Relaxed structures: ReNbS2Te2

Biaxial strain was applied to a sheet of ReNbS2Te2 in its plane. Positive strain is tensile. Only the atoms relaxed in the strained cells.

A sheet of ReNbS2Te2, +1.2% biaxial strain in its plane, relaxed in PBEsol (GPAW):
6
Lattice="3.3761 0 0 0 5.8442 0 0 0 16.3617" pbc="T T F"
S 1.688 4.939 6.448
S 0 1.885 6.525
Nb 0 3.909 7.922
Re 1.688 0.951 7.975
Te 0 1.933 9.818
Te 1.688 4.902 9.864

A sheet of ReNbS2Te2, +2.4% biaxial strain in its plane, relaxed in PBEsol (GPAW):
6
Lattice="3.4161 0 0 0 5.9135 0 0 0 16.3617" pbc="T T F"
S 0 1.905 6.542
S 1.708 5.002 6.463
Nb 0 3.955 7.92
Re 1.708 0.962 7.979
Te 0 1.955 9.804
Te 1.708 4.959 9.847

A sheet of ReNbS2Te2, +3.6% biaxial strain in its plane, relaxed in PBEsol (GPAW):
6
Lattice="3.4562 0 0 0 5.9827 0 0 0 16.3617" pbc="T T F"
S 1.728 5.065 6.478
S 0 1.924 6.558
Nb 0 4 7.916
Re 1.728 0.975 7.983
Te 0 1.978 9.79
Te 1.728 5.016 9.83
